Relaxed structures: Nb2CN

A uniaxial stress strained Nb2CN along [1-100]. Positive strain is tensile. The atoms and the rest of the lattice relaxed, so that the only stress is the imposed one.

Nb2CN (P3m1), +1.2% uniaxial strain along [1-100], relaxed in PBEsol (VASP):
{"group": "Cm", "cell": {"a": 5.721, "b": 3.238, "c": 5.768, "beta": 90.27}, "sites": [["C", "2a", 0.3373, 0, 0.132], ["N", "2a", 0.1624, 0.5, 0.6332], ["Nb", "2a", 0.1664, 0.5, 0.9825], ["Nb", "2a", 0.3339, 0, 0.4823]]}

Nb2CN (P3m1), +2.4% uniaxial strain along [1-100], relaxed in PBEsol (VASP):
{"group": "Cm", "cell": {"a": 5.789, "b": 3.218, "c": 5.745, "beta": 90.57}, "sites": [["C", "2a", 0.3407, 0, 0.1315], ["N", "2a", 0.1588, 0.5, 0.6324], ["Nb", "2a", 0.1661, 0.5, 0.9831], ["Nb", "2a", 0.3345, 0, 0.4829]]}

Nb2CN (P3m1), +3.6% uniaxial strain along [1-100], relaxed in PBEsol (VASP):
{"group": "Cm", "cell": {"a": 5.857, "b": 3.207, "c": 5.71, "beta": 90.72}, "sites": [["C", "2a", 0.3429, 0, 0.1307], ["N", "2a", 0.1563, 0.5, 0.6311], ["Nb", "2a", 0.1655, 0.5, 0.984], ["Nb", "2a", 0.3353, 0, 0.4842]]}

Nb2CN (P3m1), +3.6% uniaxial strain along [1-100], other dimensions held, relaxed in PBEsol (VASP):
{"group": "Cm", "cell": {"a": 5.857, "b": 3.264, "c": 5.784, "beta": 90.0}, "sites": [["C", "2a", 0.3385, 0, 0.1308], ["N", "2a", 0.16, 0.5, 0.6317], ["Nb", "2a", 0.1658, 0.5, 0.9837], ["Nb", "2a", 0.3357, 0, 0.4838]]}
